Relaxed structures: Y6ScAlN8

A uniaxial stress strained Y6ScAlN8 along [100]. Positive strain is tensile. Indices refer to the conventional cell of the ordered crystal (P2/m). On the hexagonal axes of the simpler crystal in which Sc and Al aren't told apart, [100] is of the type <10-10>. The atoms and the rest of the lattice relaxed, so that the only stress is the imposed one.

Y6ScAlN8 (P2/m), +0.5% uniaxial strain along [100], relaxed in PBEsol (VASP):
{"group": "P2/m", "cell": {"a": 5.844, "b": 3.335, "c": 11.02, "beta": 99.76}, "sites": [["Al", "1a", 0, 0, 0], ["N", "2m", 0.1245, 0, 0.3696], ["N", "2m", 0.3739, 0, 0.1129], ["N", "2n", 0.1203, 0.5, 0.8931], ["N", "2n", 0.3737, 0.5, 0.6307], ["Sc", "1e", 0.5, 0.5, 0], ["Y", "1f", 0, 0.5, 0.5], ["Y", "1g", 0.5, 0, 0.5], ["Y", "2m", 0.2485, 0, 0.7613], ["Y", "2n", 0.2481, 0.5, 0.2384]]}

Y6ScAlN8 (P2/m), +1% uniaxial strain along [100], relaxed in PBEsol (VASP):
{"group": "P2/m", "cell": {"a": 5.873, "b": 3.33, "c": 11.011, "beta": 99.72}, "sites": [["Al", "1a", 0, 0, 0], ["N", "2m", 0.125, 0, 0.3696], ["N", "2m", 0.3761, 0, 0.1133], ["N", "2n", 0.119, 0.5, 0.8933], ["N", "2n", 0.3731, 0.5, 0.6307], ["Sc", "1e", 0.5, 0.5, 0], ["Y", "1f", 0, 0.5, 0.5], ["Y", "1g", 0.5, 0, 0.5], ["Y", "2m", 0.2476, 0, 0.7612], ["Y", "2n", 0.2489, 0.5, 0.2384]]}

Y6ScAlN8 (P2/m), +1.5% uniaxial strain along [100], relaxed in PBEsol (VASP):
{"group": "P2/m", "cell": {"a": 5.902, "b": 3.326, "c": 11.001, "beta": 99.69}, "sites": [["Al", "1a", 0, 0, 0], ["N", "2m", 0.1255, 0, 0.3696], ["N", "2m", 0.3783, 0, 0.1138], ["N", "2n", 0.1178, 0.5, 0.8935], ["N", "2n", 0.3724, 0.5, 0.6306], ["Sc", "1e", 0.5, 0.5, 0], ["Y", "1f", 0, 0.5, 0.5], ["Y", "1g", 0.5, 0, 0.5], ["Y", "2m", 0.2468, 0, 0.7612], ["Y", "2n", 0.2496, 0.5, 0.2384]]}

Y6ScAlN8 (P2/m), +1.5% uniaxial strain along [100], other dimensions held, relaxed in PBEsol (VASP):
{"group": "P2/m", "cell": {"a": 5.902, "b": 3.34, "c": 11.034, "beta": 99.92}, "sites": [["Al", "1a", 0, 0, 0], ["N", "2m", 0.125, 0, 0.3696], ["N", "2m", 0.3765, 0, 0.1135], ["N", "2n", 0.1189, 0.5, 0.8932], ["N", "2n", 0.373, 0.5, 0.6306], ["Sc", "1e", 0.5, 0.5, 0], ["Y", "1f", 0, 0.5, 0.5], ["Y", "1g", 0.5, 0, 0.5], ["Y", "2m", 0.2475, 0, 0.761], ["Y", "2n", 0.2489, 0.5, 0.2383]]}
